Crystal record: CaY2Te2Se2 (P2/m)

This crystal was built from CaY2Te4 (P2/m) by replacing 50% of the Te by Se in an ordered pattern.

PBEsol: plane-wave DFT (VASP), gave the structure
G0W0@PBEsol: many-body GW (VASP), at the PBEsol geometry
PET-OMat-S: machine-learned potential, relaxed for itself
r2SCAN: meta-GGA DFT (VASP), relaxed for itself

Computing times, on virtual CPUs of a shared server
Method | k-points | One run
PBEsol (VASP) | 4×6×4 | not given
r2SCAN (VASP) | 4×6×4 | not given
HSE06@PBE (GPAW) | 2×4×2 | 1.8 min on 2 CPUs
G0W0@PBEsol (VASP) | 2×3×2 | not given
PET-OMat-S | n/a | under 1 s on 1 CPU
One run is the wall time to compute the 7-atom cell from scratch, at fixed geometry with those k-points, plus any analysis of its bands, orbitals and charges, which differs between methods.

The G0W0@PBEsol k-mesh misses a band edge, which was reached by a step of 0.43 eV along the PBEsol bands. Spin-orbit coupling is left out of the properties listed below, though the crystal holds Te.

Property | Method and value
Band gap (eV) | PBEsol gives 0.82, G0W0@PBEsol gives 1.88, r2SCAN gives 1.40
Formation energy (eV/atom) | PBEsol gives −1.694, PET-OMat-S gives −1.709
Volume per atom (Å³) | PBEsol gives 30.50, PET-OMat-S gives 32.08, r2SCAN gives 31.86
Bulk modulus (GPa) | PBEsol gives 39, PET-OMat-S gives 36
Harmonic-mean hole mass (m_e) | PBEsol gives 0.30
Shear modulus (GPa) | PBEsol gives 26, PET-OMat-S gives 23

In PBEsol the gap is nearly direct; the valence edge is mainly Te p and Se p; the conduction edge is mainly Y d.

At 0 K, PBEsol finds no imaginary vibration at the zone centre. Its PBEsol energy of mixing from CaY2Te4 and CaY2Se4 in the P2/m structure is +6 meV/atom.

The crystal is monoclinic, P2/m (No. 10), with a = 7.121 Å, b = 4.240 Å, c = 7.247 Å, β = 102.7°. Its sites are Ca 1g (1/2, 0, 1/2); Y 1a (0, 0, 0), 1e (1/2, 1/2, 0); Te 2n (0.217, 1/2, 0.268); Se 2m (0.716, 0, 0.210). Ca has 2 Se at 2.86 and 4 Te at 3.14 Å.